Relaxed structures: ScAlN2

Biaxial strain was applied to ScAlN2 in the (010) plane. Positive strain is tensile. Indices refer to the conventional cell of the ordered crystal (C2/m). On the cubic axes of the simpler crystal in which Al and Sc aren't told apart, (010) is of the type {110}. The atoms and the rest of the lattice relaxed, so that the only stress is the imposed one.

ScAlN2 (C2/m), -1.6% biaxial strain in the (010) plane, relaxed in PBE (VASP):
{"group": "C2/m", "cell": {"a": 15.597, "b": 3.072, "c": 5.234, "beta": 109.03}, "sites": [["Al", "2a", 0, 0, 0], ["Al", "4i", 0.1677, 0, 0.8354], ["N", "4i", 0.0819, 0.5, 0.919], ["N", "4i", 0.0848, 0, 0.416], ["N", "4i", 0.2459, 0.5, 0.7701], ["Sc", "2d", 0, 0.5, 0.5], ["Sc", "4i", 0.1676, 0.5, 0.3265]]}

ScAlN2 (C2/m), -0.8% biaxial strain in the (010) plane, relaxed in PBE (VASP):
{"group": "C2/m", "cell": {"a": 15.724, "b": 3.061, "c": 5.276, "beta": 109.03}, "sites": [["Al", "2a", 0, 0, 0], ["Al", "4i", 0.1681, 0, 0.8359], ["N", "4i", 0.0819, 0.5, 0.9189], ["N", "4i", 0.0847, 0, 0.4155], ["N", "4i", 0.2457, 0.5, 0.7697], ["Sc", "2d", 0, 0.5, 0.5], ["Sc", "4i", 0.1673, 0.5, 0.326]]}

ScAlN2 (C2/m), +0.8% biaxial strain in the (010) plane, relaxed in PBE (VASP):
{"group": "C2/m", "cell": {"a": 15.977, "b": 3.042, "c": 5.361, "beta": 109.03}, "sites": [["Al", "2a", 0, 0, 0], ["Al", "4i", 0.1688, 0, 0.8374], ["N", "4i", 0.0821, 0.5, 0.9187], ["N", "4i", 0.0843, 0, 0.4134], ["N", "4i", 0.2453, 0.5, 0.769], ["Sc", "2d", 0, 0.5, 0.5], ["Sc", "4i", 0.1667, 0.5, 0.3251]]}

ScAlN2 (C2/m), +1.6% biaxial strain in the (010) plane, relaxed in PBE (VASP):
{"group": "C2/m", "cell": {"a": 16.104, "b": 3.033, "c": 5.404, "beta": 109.03}, "sites": [["Al", "2a", 0, 0, 0], ["Al", "4i", 0.1693, 0, 0.8395], ["N", "4i", 0.0827, 0.5, 0.9182], ["N", "4i", 0.0836, 0, 0.4099], ["N", "4i", 0.2449, 0.5, 0.7685], ["Sc", "2d", 0, 0.5, 0.5], ["Sc", "4i", 0.1664, 0.5, 0.3248]]}

ScAlN2 (C2/m), +1.6% biaxial strain in the (010) plane, other dimensions held, relaxed in PBE (VASP):
{"group": "C2/m", "cell": {"a": 16.104, "b": 3.052, "c": 5.404, "beta": 109.03}, "sites": [["Al", "2a", 0, 0, 0], ["Al", "4i", 0.1694, 0, 0.8392], ["N", "4i", 0.0825, 0.5, 0.9185], ["N", "4i", 0.0838, 0, 0.4108], ["N", "4i", 0.2451, 0.5, 0.7688], ["Sc", "2d", 0, 0.5, 0.5], ["Sc", "4i", 0.1663, 0.5, 0.3248]]}
